Relaxed structures: AgTeF6

One point defect at a time was put into AgTeF6: F vacancy; Ag vacancy; F interstitial. The perfect cell has 32 atoms. Its lattice was held, and the atoms relaxed.

AgTeF6 (Fm-3m), relaxed in PBEsol (our DFT code):
{"group": "Fm-3m", "cell": {"a": 8.569}, "sites": [["Ag", "4a", 0, 0, 0], ["F", "24e", 0, 0, 0.2664], ["Te", "4b", 0, 0, 0.5]]}

AgTeF6 (Fm-3m), relaxed in r2SCAN+SOC (our DFT code):
{"group": "Fm-3m", "cell": {"a": 8.598}, "sites": [["Ag", "4a", 0, 0, 0], ["F", "24e", 0, 0, 0.2687], ["Te", "4b", 0, 0, 0.5]]}

AgTeF6 (Fm-3m), relaxed in LDA (SIESTA):
{"group": "Fm-3m", "cell": {"a": 8.49}, "sites": [["Ag", "4a", 0, 0, 0], ["F", "24e", 0, 0, 0.2597], ["Te", "4b", 0, 0, 0.5]]}

A neutral F vacancy in AgTeF6 (Fm-3m), 32-atom cell, relaxed in r2SCAN (our DFT code):
{"group": "P4mm", "cell": {"a": 8.601, "c": 8.601}, "sites": [["Ag", "1a", 0, 0, 0.9705], ["Ag", "1b", 0.5, 0.5, 0.0058], ["Ag", "2c", 0, 0.5, 0.5072], ["F", "1a", 0, 0, 0.6789], ["F", "1b", 0.5, 0.5, 0.2796], ["F", "1b", 0.5, 0.5, 0.7326], ["F", "2c", 0, 0.5, 0.2395], ["F", "2c", 0, 0.5, 0.7734], ["F", "4e", 0, 0.2263, 0.4955], ["F", "4e", 0, 0.2653, 0.0049], ["F", "4f", 0.2334, 0.5, 0.0058], ["F", "4f", 0.2733, 0.5, 0.506], ["Te", "1a", 0, 0, 0.4592], ["Te", "1b", 0.5, 0.5, 0.5062], ["Te", "2c", 0, 0.5, 0.006]]}

A neutral F vacancy in AgTeF6 (Fm-3m), 32-atom cell, relaxed in PBEsol (our DFT code):
{"group": "P4mm", "cell": {"a": 8.569, "c": 8.569}, "sites": [["Ag", "1a", 0, 0, 0.9763], ["Ag", "1b", 0.5, 0.5, 0.006], ["Ag", "2c", 0, 0.5, 0.5064], ["F", "1a", 0, 0, 0.6832], ["F", "1b", 0.5, 0.5, 0.2745], ["F", "1b", 0.5, 0.5, 0.7382], ["F", "2c", 0, 0.5, 0.2398], ["F", "2c", 0, 0.5, 0.7708], ["F", "4e", 0, 0.2291, 0.4941], ["F", "4e", 0, 0.2632, 0.0049], ["F", "4f", 0.2347, 0.5, 0.0055], ["F", "4f", 0.2679, 0.5, 0.5061], ["Te", "1a", 0, 0, 0.4617], ["Te", "1b", 0.5, 0.5, 0.5063], ["Te", "2c", 0, 0.5, 0.0052]]}

A neutral F vacancy in AgTeF6 (Fm-3m), 32-atom cell, relaxed in r2SCAN+SOC (our DFT code):
{"group": "P4mm", "cell": {"a": 8.598, "c": 8.598}, "sites": [["Ag", "1a", 0, 0, 0.9707], ["Ag", "1b", 0.5, 0.5, 0.0059], ["Ag", "2c", 0, 0.5, 0.5072], ["F", "1a", 0, 0, 0.6789], ["F", "1b", 0.5, 0.5, 0.2795], ["F", "1b", 0.5, 0.5, 0.7328], ["F", "2c", 0, 0.5, 0.2397], ["F", "2c", 0, 0.5, 0.7731], ["F", "4e", 0, 0.2264, 0.4958], ["F", "4e", 0, 0.265, 0.0046], ["F", "4f", 0.2337, 0.5, 0.0057], ["F", "4f", 0.2732, 0.5, 0.506], ["Te", "1a", 0, 0, 0.4592], ["Te", "1b", 0.5, 0.5, 0.5062], ["Te", "2c", 0, 0.5, 0.006]]}

A neutral F vacancy in AgTeF6 (Fm-3m), 32-atom cell, relaxed in LDA (SIESTA):
{"group": "P4mm", "cell": {"a": 8.49, "c": 8.49}, "sites": [["Ag", "1a", 0, 0, 0.969], ["Ag", "1b", 0.5, 0.5, 0.0071], ["Ag", "2c", 0, 0.5, 0.5075], ["F", "1a", 0, 0, 0.6851], ["F", "1b", 0.5, 0.5, 0.2673], ["F", "1b", 0.5, 0.5, 0.7472], ["F", "2c", 0, 0.5, 0.2474], ["F", "2c", 0, 0.5, 0.7655], ["F", "4e", 0, 0.2345, 0.4895], ["F", "4e", 0, 0.2564, 0.0073], ["F", "4f", 0.2408, 0.5, 0.0066], ["F", "4f", 0.2596, 0.5, 0.5069], ["Te", "1a", 0, 0, 0.4557], ["Te", "1b", 0.5, 0.5, 0.5073], ["Te", "2c", 0, 0.5, 0.0065]]}

A neutral Ag vacancy in AgTeF6 (Fm-3m), 32-atom cell, relaxed in r2SCAN (our DFT code):
{"group": "Pm-3m", "cell": {"a": 8.601}, "sites": [["Ag", "3c", 0, 0.5, 0.5], ["F", "6e", 0, 0, 0.2812], ["F", "6f", 0.2617, 0.5, 0.5], ["F", "12h", 0, 0.2223, 0.5], ["Te", "1b", 0.5, 0.5, 0.5], ["Te", "3d", 0, 0, 0.5]]}

A neutral Ag vacancy in AgTeF6 (Fm-3m), 32-atom cell, relaxed in PBEsol (our DFT code):
{"group": "Pm-3m", "cell": {"a": 8.569}, "sites": [["Ag", "3c", 0, 0.5, 0.5], ["F", "6e", 0, 0, 0.2784], ["F", "6f", 0.2615, 0.5, 0.5], ["F", "12h", 0, 0.2264, 0.5], ["Te", "1b", 0.5, 0.5, 0.5], ["Te", "3d", 0, 0, 0.5]]}

A neutral Ag vacancy in AgTeF6 (Fm-3m), 32-atom cell, relaxed in r2SCAN+SOC (our DFT code):
{"group": "Pm-3m", "cell": {"a": 8.598}, "sites": [["Ag", "3c", 0, 0.5, 0.5], ["F", "6e", 0, 0, 0.281], ["F", "6f", 0.2615, 0.5, 0.5], ["F", "12h", 0, 0.2225, 0.5], ["Te", "1b", 0.5, 0.5, 0.5], ["Te", "3d", 0, 0, 0.5]]}

A neutral Ag vacancy in AgTeF6 (Fm-3m), 32-atom cell, relaxed in LDA (SIESTA):
{"group": "Pm-3m", "cell": {"a": 8.49}, "sites": [["Ag", "3c", 0, 0.5, 0.5], ["F", "6e", 0, 0, 0.2713], ["F", "6f", 0.2575, 0.5, 0.5], ["F", "12h", 0, 0.2362, 0.5], ["Te", "1b", 0.5, 0.5, 0.5], ["Te", "3d", 0, 0, 0.5]]}

A neutral F interstitial in AgTeF6 (Fm-3m), 32-atom cell, relaxed in r2SCAN (our DFT code):
{"group": "P-43m", "cell": {"a": 8.601}, "sites": [["Ag", "4e", 0.2406, 0.2406, 0.2406], ["F", "1a", 0, 0, 0], ["F", "12i", 0.0284, 0.2607, 0.7393], ["F", "12i", 0.2556, 0.2556, 0.5157], ["Te", "4e", 0.2557, 0.2557, 0.7443]]}

A neutral F interstitial in AgTeF6 (Fm-3m), 32-atom cell, relaxed in PBEsol (our DFT code):
{"group": "P-43m", "cell": {"a": 8.569}, "sites": [["Ag", "4e", 0.2467, 0.2467, 0.2467], ["F", "1a", 0, 0, 0], ["F", "12i", 0.0198, 0.2571, 0.7429], ["F", "12i", 0.2524, 0.2524, 0.517], ["Te", "4e", 0.2509, 0.2509, 0.7491]]}

A neutral F interstitial in AgTeF6 (Fm-3m), 32-atom cell, relaxed in r2SCAN+SOC (our DFT code):
{"group": "P-43m", "cell": {"a": 8.598}, "sites": [["Ag", "4e", 0.2402, 0.2402, 0.2402], ["F", "1a", 0, 0, 0], ["F", "12i", 0.0285, 0.2608, 0.7392], ["F", "12i", 0.2558, 0.2558, 0.5151], ["Te", "4e", 0.256, 0.256, 0.744]]}

A neutral F interstitial in AgTeF6 (Fm-3m), 32-atom cell, relaxed in LDA (SIESTA):
{"group": "P-43m", "cell": {"a": 8.49}, "sites": [["Ag", "4e", 0.251, 0.251, 0.251], ["F", "1a", 0, 0, 0], ["F", "12i", 0.0084, 0.2558, 0.7442], ["F", "12i", 0.2507, 0.2507, 0.5127], ["Te", "4e", 0.2475, 0.2475, 0.7525]]}
